Relaxed structures: In2Ga2S5Se

One point defect at a time was put into In2Ga2S5Se: S vacancy (site 1 of 3); S vacancy (site 2 of 3). The perfect cell has 30 atoms. Its lattice was held, and the atoms relaxed.

In2Ga2S5Se (C2), relaxed in r2SCAN+D3(BJ):
{"group": "C2", "cell": {"a": 11.137, "b": 6.409, "c": 6.884, "beta": 123.47}, "sites": [["Ga", "4c", 0.1009, 0.2467, 0.8155], ["In", "4c", 0.11, 0.7568, 0.309], ["S", "2a", 0, 0.4295, 0], ["S", "4c", 0.1416, 0.1055, 0.5011], ["S", "4c", 0.1586, 0.9064, 0.9967], ["Se", "2b", 0, 0.5395, 0.5]]}

A neutral S vacancy (site 1 of 3) in In2Ga2S5Se (C2), 30-atom cell, relaxed in r2SCAN:
29
Lattice="-3.7725 0 5.8036 7.4151 0 5.7195 -5.5938 9.6527 0.0421" pbc="T T T"
In -5.575 8.831 2.332
Se -1.785 3.268 2.806
S -3.562 7.104 2.826
In 1.385 1.381 3.694
In -3.825 4.843 3.939
Ga -2.119 7.871 4.541
Ga -2.062 1.573 4.853
S 3.529 2.604 5.59
S 0.031 2.499 5.696
S -1.965 5.8 5.729
S -3.743 2.857 5.78
S -5.515 5.829 5.846
S 1.872 5.934 5.81
S -3.721 9.146 5.816
S -7.502 9.09 5.889
S 0.149 9.208 6.083
Ga 5.492 1.818 6.413
Ga 0.059 4.782 6.818
Ga -5.546 8.037 6.915
In 2.03 1.553 7.513
In -3.69 4.934 7.614
S -1.643 3.789 8.574
S 1.55 3.803 8.595
Se -0.003 0.255 8.727
Se -0.001 6.738 8.675
S 4.031 0.563 8.802
S -4.04 7.132 8.783
In -1.984 8.029 10.038
Ga -0.225 4.834 10.391

A neutral S vacancy (site 1 of 3) in In2Ga2S5Se (C2), 30-atom cell, relaxed in PBEsol:
29
Lattice="-3.758 0 5.7604 7.3947 0 5.6822 -5.5763 9.6108 0.0391" pbc="T T T"
In -5.511 8.755 2.244
Se -1.808 3.305 2.833
S -3.481 7.129 2.856
In 1.353 1.379 3.667
In -3.817 4.86 3.921
Ga -1.978 7.919 4.63
Ga -2.086 1.603 4.835
S 3.479 2.559 5.543
S 0.018 2.493 5.67
S -1.952 5.764 5.705
S -3.816 2.798 5.773
S -5.496 5.787 5.809
S 1.911 5.93 5.777
S -7.51 9.05 5.825
S -3.734 9.128 5.769
S 0.117 9.078 5.905
Ga 5.374 1.712 6.486
Ga 0.069 4.769 6.728
Ga -5.537 7.983 6.892
In 1.983 1.566 7.465
In -3.661 4.893 7.572
S -1.616 3.762 8.518
Se -0.021 0.263 8.648
S 4.088 0.597 8.633
S 1.527 3.82 8.551
Se 0.055 6.7 8.583
S -4.013 7.108 8.71
In -1.922 7.978 9.874
Ga -0.184 4.789 10.326

A neutral S vacancy (site 1 of 3) in In2Ga2S5Se (C2), 30-atom cell, relaxed in r2SCAN+D3(BJ):
29
Lattice="-3.7544 0 5.7703 7.3827 0 5.6887 -5.5686 9.6135 0.0408" pbc="T T T"
In -5.555 8.78 2.306
Se -1.78 3.267 2.8
S -3.531 7.092 2.824
In 1.36 1.378 3.656
In -3.796 4.83 3.915
Ga -2.074 7.869 4.553
Ga -2.056 1.572 4.826
S 3.506 2.591 5.561
S 0.029 2.493 5.666
S -1.948 5.776 5.701
S -3.742 2.829 5.756
S -5.491 5.802 5.81
S 1.877 5.911 5.779
S -3.719 9.112 5.784
S -7.474 9.053 5.852
S 0.13 9.143 6.008
Ga 5.445 1.785 6.395
Ga 0.064 4.76 6.77
Ga -5.532 7.999 6.894
In 2.009 1.549 7.469
In -3.665 4.909 7.574
S -1.63 3.771 8.53
S 1.545 3.795 8.555
Se 0.01 6.713 8.615
Se -0.008 0.267 8.682
S 4.028 0.566 8.724
S -4.017 7.103 8.731
In -1.962 7.991 9.961
Ga -0.193 4.812 10.344

A neutral S vacancy (site 2 of 3) in In2Ga2S5Se (C2), 30-atom cell, relaxed in r2SCAN (doubtful: the result may have an error that comes from the set-up or the analysis):
29
Lattice="-3.7725 0 5.8036 7.4151 0 5.7195 -5.5938 9.6527 0.0421" pbc="T T T"
In -5.629 8.127 1.785
S -0.275 0.723 2.846
Se -1.886 3.548 2.902
S -3.627 7.171 3.113
In 1.776 1.677 3.988
In -3.864 4.818 4.046
Ga -1.541 7.811 4.488
Ga -1.916 1.648 4.671
S 3.615 2.605 5.722
S -1.929 5.833 5.712
S 0.028 2.605 5.801
S -3.773 2.8 5.804
S 1.821 5.981 5.762
S -7.576 9.071 5.836
S 0.031 9.071 5.771
S -5.616 5.833 5.896
Ga -0.001 4.795 6.828
Ga 5.558 1.648 6.852
Ga -6.004 7.811 7.12
In 1.866 1.677 7.536
In -3.681 4.818 7.561
S -3.918 7.171 8.494
Se -0.065 0.218 8.663
S 3.918 0.723 8.677
S -1.637 3.893 8.668
S 1.507 3.893 8.659
Se -0.065 6.688 8.663
In -1.917 8.127 9.822
Ga -0.129 4.795 10.499

A neutral S vacancy (site 2 of 3) in In2Ga2S5Se (C2), 30-atom cell, relaxed in PBEsol (doubtful: the result may have an error that comes from the set-up or the analysis):
29
Lattice="-3.758 0 5.7604 7.3947 0 5.6822 -5.5763 9.6108 0.0391" pbc="T T T"
In -5.606 8.089 1.768
S -0.288 0.699 2.895
Se -1.879 3.505 2.88
S -3.633 7.194 3.19
In 1.772 1.734 3.869
In -3.833 4.815 4.028
Ga -1.506 7.742 4.428
Ga -1.904 1.628 4.662
S 3.557 2.554 5.685
S -1.897 5.757 5.656
S 1.818 5.952 5.721
S 0.041 9.035 5.721
S 0.079 2.554 5.757
S -3.758 2.774 5.76
S -7.557 9.035 5.8
S -5.619 5.757 5.865
Ga 5.54 1.628 6.781
Ga 0.01 4.761 6.756
Ga -6.01 7.742 7.093
In -3.683 4.815 7.493
In 1.865 1.734 7.574
S -3.883 7.194 8.331
S 3.925 0.699 8.548
Se -0.061 0.235 8.602
S -1.611 3.93 8.572
S 1.49 3.93 8.631
Se -0.061 6.651 8.602
In -1.91 8.089 9.753
Ga -0.131 4.761 10.448

A neutral S vacancy (site 2 of 3) in In2Ga2S5Se (C2), 30-atom cell, relaxed in r2SCAN+D3(BJ) (doubtful: the result may have an error that comes from the set-up or the analysis):
29
Lattice="-3.7544 0 5.7703 7.3827 0 5.6887 -5.5686 9.6135 0.0408" pbc="T T T"
In -5.604 8.126 1.792
S -0.28 0.747 2.87
Se -1.877 3.549 2.885
S -3.6 7.13 3.079
In -3.924 4.776 3.966
In 1.79 1.465 4.23
Ga -1.543 7.793 4.476
Ga -1.91 1.687 4.642
S 3.711 2.712 5.686
S -1.943 5.841 5.691
S 1.814 6.015 5.729
S 0.042 9.066 5.735
S -0.083 2.712 5.773
S -3.754 2.812 5.77
S -5.566 5.841 5.85
S -7.551 9.066 5.806
Ga 5.538 1.687 6.817
Ga 0.015 4.803 6.817
Ga -5.966 7.793 7.064
In 1.839 1.465 7.229
In -3.585 4.776 7.575
S 1.503 3.768 8.509
S -3.909 7.13 8.461
Se -0.063 0.181 8.615
S 3.908 0.747 8.589
Se -0.063 6.645 8.615
S -1.629 3.768 8.72
In -1.905 8.126 9.748
Ga -0.141 4.803 10.413
